Relaxed structures: CuSeO4

In CuSeO4, one Se atom in 6 was replaced by Nb, Te or Ta. All runs used one cell of 36 atoms, in which the atoms and the lattice relaxed.

CuSeO4 (C2/c), spin-polarized, relaxed in r2SCAN:
{"group": "C2/c", "cell": {"a": 7.897, "b": 5.689, "c": 7.678, "beta": 96.35}, "sites": [["Cu", "4d", 0.25, 0.25, 0.5], ["O", "8f", 0.0242, 0.2398, 0.5768], ["O", "8f", 0.1766, 0.0815, 0.287], ["Se", "4e", 0, 0.0755, 0.75]]}

CuSeO4 (C2/c), spin-polarized, relaxed in PBEsol:
{"group": "C2/c", "cell": {"a": 7.845, "b": 5.921, "c": 7.612, "beta": 97.06}, "sites": [["Cu", "4d", 0.25, 0.25, 0.5], ["O", "8f", 0.0243, 0.2315, 0.5743], ["O", "8f", 0.181, 0.0785, 0.2893], ["Se", "4e", 0, 0.0712, 0.75]]}

CuSeO4 (C2/c), spin-polarized, relaxed in r2SCAN+D3(BJ)-ATM:
{"group": "C2/c", "cell": {"a": 7.892, "b": 5.549, "c": 7.646, "beta": 96.1}, "sites": [["Cu", "4c", 0.25, 0.25, 0], ["O", "8f", 0.0228, 0.2461, 0.0754], ["O", "8f", 0.1766, 0.0829, 0.7846], ["Se", "4e", 0, 0.0782, 0.25]]}

Nb substituting for Se in CuSeO4 (C2/c), 1 in 6, spin-polarized, relaxed in r2SCAN:
36
Lattice="-0.8864 0 7.6348 7.8855 0 0.0431 3.9427 8.7727 0.0216" pbc="T T T"
Cu 1.995 1.434 0.027
O 8.102 7.358 0.483
O 8.03 1.336 0.636
O 3.995 4.187 0.572
O 6.191 5.275 1.562
O 2.363 2.37 1.67
O 10.244 8.287 1.651
Se 3.721 3.28 1.93
Se 7.664 0.407 1.952
Nb 7.664 6.299 1.952
O 5.079 2.37 2.19
O 9.136 5.275 2.342
O 5.084 8.287 2.253
O 7.298 1.336 3.268
O 3.447 4.187 3.288
O 7.225 7.358 3.421
Cu 5.448 1.434 3.833
Cu 1.599 4.368 3.85
Cu 5.478 7.402 3.923
O 3.618 1.532 4.437
O 3.631 7.428 4.434
O 7.598 4.57 4.451
O 5.855 0.487 5.476
O 1.915 3.378 5.461
O 5.83 6.37 5.491
Se 3.278 2.48 5.748
Se 3.278 8.377 5.748
Se 7.221 5.502 5.769
O 0.701 0.487 6.019
O 4.641 3.378 6.034
O 8.611 6.37 6.048
O 2.938 1.532 7.058
O 6.844 4.57 7.087
O 2.925 7.428 7.061
Cu 4.957 4.368 7.645
Cu 8.964 7.402 7.615

Nb substituting for Se in CuSeO4 (C2/c), 1 in 6, spin-polarized, relaxed in PBEsol:
36
Lattice="-0.9166 0 7.5581 7.8372 0 0.0058 3.9186 9.101 0.0029" pbc="T T T"
Cu 1.976 1.494 0.014
O 8.051 7.566 0.445
O 3.978 4.305 0.524
O 7.977 1.357 0.572
O 6.13 5.471 1.499
O 2.308 2.488 1.622
O 10.14 8.628 1.574
Se 7.608 0.408 1.895
Se 3.689 3.387 1.892
Nb 7.608 6.492 1.895
O 5.071 2.488 2.163
O 5.076 8.628 2.216
O 9.086 5.471 2.292
O 7.239 1.357 3.219
O 3.4 4.305 3.261
O 7.165 7.566 3.346
Cu 5.403 1.494 3.771
Cu 1.569 4.527 3.81
Cu 5.423 7.674 3.854
O 3.579 1.63 4.354
O 7.544 4.777 4.352
O 3.585 7.759 4.351
O 5.762 0.498 5.38
O 1.847 3.487 5.383
O 5.736 6.582 5.383
Se 3.231 2.592 5.672
Se 7.15 5.731 5.674
Se 3.231 8.721 5.672
O 0.7 0.498 5.963
O 4.615 3.487 5.96
O 8.564 6.582 5.966
O 2.883 1.63 6.989
O 6.756 4.777 6.997
O 2.877 7.759 6.992
Cu 4.893 4.527 7.533
Cu 8.876 7.674 7.495

Nb substituting for Se in CuSeO4 (C2/c), 1 in 6, spin-polarized, relaxed in r2SCAN+D3(BJ)-ATM:
36
Lattice="-0.8572 0 7.6036 7.8856 0 0.073 3.9428 8.5169 0.0365" pbc="T T T"
Cu 1.993 1.394 0.034
O 8.089 7.177 0.5
O 3.989 4.113 0.574
O 8.021 1.342 0.653
O 6.19 5.1 1.61
O 2.371 2.296 1.693
O 10.248 8.038 1.706
Se 3.728 3.208 1.937
Se 7.671 0.414 1.974
Nb 7.671 6.124 1.974
O 5.086 2.296 2.182
O 5.094 8.038 2.242
O 9.152 5.1 2.338
O 7.322 1.342 3.295
O 3.468 4.113 3.301
O 7.253 7.177 3.448
Cu 5.464 1.394 3.841
Cu 1.612 4.242 3.841
Cu 5.493 7.183 3.926
O 3.624 1.458 4.423
O 7.604 4.39 4.45
O 3.637 7.17 4.42
O 5.875 0.482 5.498
O 1.934 3.299 5.471
O 5.849 6.181 5.513
Se 3.3 2.399 5.739
Se 3.3 8.114 5.739
Se 7.243 5.319 5.776
O 0.725 0.482 5.98
O 4.665 3.299 6.008
O 8.636 6.181 6.039
O 2.975 1.458 7.055
O 6.881 4.39 7.102
O 2.962 7.17 7.058
Cu 4.988 4.242 7.637
Cu 8.992 7.183 7.626

Te substituting for Se in CuSeO4 (C2/c), 1 in 6, spin-polarized, relaxed in r2SCAN:
36
Lattice="-0.8825 0 7.6667 7.9365 0 0.0536 3.9683 8.6733 0.0268" pbc="T T T"
Cu 1.993 1.424 0.018
O 8.096 7.281 0.531
O 4.055 4.165 0.603
O 8.078 1.362 0.653
O 6.208 5.246 1.638
O 2.388 2.344 1.667
O 10.328 8.207 1.683
Se 3.748 3.245 1.943
Se 7.716 0.429 1.97
Te 7.716 6.22 1.97
O 5.107 2.344 2.22
O 9.224 5.246 2.302
O 5.104 8.207 2.258
O 7.354 1.362 3.288
O 3.44 4.165 3.284
O 7.336 7.281 3.409
Cu 5.502 1.424 3.869
Cu 1.594 4.309 3.876
Cu 5.501 7.304 3.928
O 3.657 1.491 4.464
O 7.646 4.481 4.476
O 3.647 7.334 4.462
O 5.911 0.495 5.515
O 1.944 3.331 5.49
O 5.896 6.278 5.518
Se 3.306 2.433 5.777
Se 7.275 5.409 5.804
Se 3.306 8.276 5.777
O 0.701 0.495 6.038
O 4.668 3.331 6.064
O 8.653 6.278 6.089
O 2.956 1.491 7.09
O 6.904 4.481 7.131
O 2.966 7.334 7.092
Cu 5.019 4.309 7.677
Cu 9.049 7.304 7.679

Te substituting for Se in CuSeO4 (C2/c), 1 in 6, spin-polarized, relaxed in PBEsol:
36
Lattice="-0.9197 0 7.5774 7.884 0 0.0084 3.942 9.037 0.0042" pbc="T T T"
Cu 1.978 1.485 0.006
O 4.026 4.291 0.549
O 8.042 7.528 0.466
O 8.022 1.374 0.578
O 2.329 2.466 1.618
O 6.116 5.48 1.565
O 10.216 8.576 1.592
Se 7.654 0.426 1.903
Se 3.712 3.358 1.899
Te 7.654 6.438 1.903
O 5.095 2.466 2.179
O 9.192 5.48 2.241
O 5.092 8.576 2.214
O 7.286 1.374 3.227
O 3.398 4.291 3.248
O 7.266 7.528 3.34
Cu 5.446 1.485 3.791
Cu 1.564 4.489 3.823
Cu 5.441 7.603 3.843
O 3.611 1.599 4.368
O 7.579 4.727 4.357
O 3.598 7.692 4.365
O 5.808 0.497 5.401
O 1.868 3.449 5.396
O 5.792 6.527 5.396
Se 3.252 2.557 5.687
Se 7.194 5.67 5.691
Se 3.252 8.649 5.687
O 0.696 0.497 5.973
O 4.636 3.449 5.978
O 8.597 6.527 5.987
O 2.893 1.599 7.006
O 6.809 4.727 7.026
O 2.907 7.692 7.009
Cu 8.948 7.603 7.54
Cu 4.94 4.489 7.551

Te substituting for Se in CuSeO4 (C2/c), 1 in 6, spin-polarized, relaxed in r2SCAN+D3(BJ)-ATM:
36
Lattice="-0.8599 0 7.6401 7.9416 0 0.0774 3.9708 8.4283 0.0387" pbc="T T T"
Cu 1.995 1.386 0.023
O 8.095 7.114 0.542
O 4.049 4.089 0.603
O 8.077 1.363 0.665
O 2.396 2.268 1.687
O 6.217 5.086 1.673
O 10.34 7.965 1.726
Se 3.756 3.173 1.949
Se 7.727 0.433 1.987
Te 7.727 6.06 1.987
O 5.116 2.268 2.21
O 5.114 7.965 2.249
O 9.236 5.086 2.302
O 7.376 1.363 3.31
O 3.463 4.089 3.294
O 7.358 7.114 3.433
Cu 5.517 1.386 3.874
Cu 1.606 4.189 3.869
Cu 5.515 7.096 3.933
O 3.653 7.084 4.449
O 3.664 1.415 4.451
O 7.653 4.314 4.474
O 5.932 0.488 5.534
O 1.961 3.251 5.498
O 5.915 6.106 5.539
Se 3.326 2.353 5.769
Se 7.297 5.238 5.808
Se 3.326 8.023 5.769
O 0.72 0.488 6.004
O 4.69 3.251 6.039
O 8.678 6.106 6.076
O 2.988 1.415 7.086
O 6.94 4.314 7.141
O 2.998 7.084 7.089
Cu 5.046 4.189 7.669
Cu 9.078 7.096 7.682

Ta substituting for Se in CuSeO4 (C2/c), 1 in 6, spin-polarized, relaxed in r2SCAN:
36
Lattice="-0.8846 0 7.6331 7.8867 0 0.0451 3.9433 8.7814 0.0226" pbc="T T T"
Cu 1.993 1.437 0.028
O 8.1 7.363 0.489
O 8.03 1.342 0.637
O 3.996 4.188 0.571
O 6.188 5.275 1.563
O 2.364 2.372 1.671
O 10.246 8.301 1.655
Se 3.722 3.282 1.931
Se 7.666 0.412 1.953
Ta 7.666 6.3 1.953
O 5.081 2.372 2.19
O 9.143 5.275 2.343
O 5.085 8.301 2.252
O 7.301 1.342 3.27
O 3.449 4.188 3.29
O 7.231 7.363 3.418
Cu 5.451 1.437 3.834
Cu 1.6 4.369 3.85
Cu 5.48 7.412 3.923
O 3.621 1.535 4.438
O 3.633 7.44 4.435
O 7.602 4.572 4.452
O 5.858 0.49 5.476
O 1.917 3.381 5.46
O 5.833 6.37 5.489
Se 3.28 2.482 5.747
Se 3.28 8.389 5.747
Se 7.223 5.506 5.77
O 0.702 0.49 6.018
O 4.643 3.381 6.035
O 8.614 6.37 6.051
O 2.939 1.535 7.057
O 6.844 4.572 7.088
O 2.927 7.44 7.06
Cu 4.959 4.369 7.644
Cu 8.966 7.412 7.617

Ta substituting for Se in CuSeO4 (C2/c), 1 in 6, spin-polarized, relaxed in PBEsol:
36
Lattice="-0.9174 0 7.5526 7.8358 0 0.0049 3.9179 9.1197 0.0025" pbc="T T T"
Cu 1.975 1.497 0.015
O 8.045 7.583 0.442
O 3.975 4.307 0.52
O 7.975 1.361 0.57
O 6.119 5.483 1.498
O 2.307 2.492 1.622
O 10.137 8.65 1.573
Se 7.606 0.412 1.893
Se 3.689 3.391 1.891
Ta 7.606 6.502 1.893
O 5.07 2.492 2.159
O 5.076 8.65 2.213
O 9.094 5.483 2.288
O 7.238 1.361 3.216
O 3.402 4.307 3.261
O 7.168 7.583 3.344
Cu 5.402 1.497 3.767
Cu 1.57 4.534 3.807
Cu 5.423 7.692 3.849
O 7.543 4.79 4.346
O 3.585 7.779 4.347
O 3.579 1.634 4.35
O 5.76 0.499 5.374
O 1.845 3.492 5.377
O 5.733 6.592 5.375
Se 3.23 2.597 5.667
Se 7.148 5.744 5.669
Se 3.23 8.741 5.667
O 0.7 0.499 5.959
O 4.614 3.492 5.956
O 8.563 6.592 5.964
O 2.881 1.634 6.983
O 6.752 4.79 6.993
O 2.875 7.779 6.987
Cu 4.89 4.534 7.527
Cu 8.873 7.692 7.489

Ta substituting for Se in CuSeO4 (C2/c), 1 in 6, spin-polarized, relaxed in r2SCAN+D3(BJ)-ATM:
36
Lattice="-0.8556 0 7.6019 7.8863 0 0.0749 3.9432 8.5273 0.0375" pbc="T T T"
Cu 1.992 1.397 0.035
O 8.087 7.184 0.505
O 3.989 4.114 0.573
O 8.02 1.348 0.654
O 6.187 5.101 1.61
O 2.371 2.298 1.694
O 10.25 8.054 1.71
Se 3.729 3.209 1.938
Se 7.672 0.419 1.975
Ta 7.672 6.126 1.975
O 5.087 2.298 2.182
O 5.095 8.054 2.241
O 9.158 5.101 2.34
O 7.324 1.348 3.297
O 3.469 4.114 3.303
O 7.258 7.184 3.446
Cu 5.466 1.397 3.841
Cu 1.614 4.244 3.841
Cu 5.495 7.195 3.925
O 3.627 1.46 4.424
O 3.639 7.183 4.42
O 7.609 4.394 4.45
O 5.877 0.484 5.499
O 1.936 3.302 5.469
O 5.85 6.183 5.511
Se 3.301 2.401 5.739
Se 3.301 8.127 5.739
Se 7.245 5.326 5.776
O 0.726 0.484 5.979
O 4.667 3.302 6.008
O 8.639 6.183 6.042
O 2.976 1.46 7.054
O 6.881 4.394 7.102
O 2.964 7.183 7.057
Cu 4.989 4.244 7.636
Cu 8.994 7.195 7.627
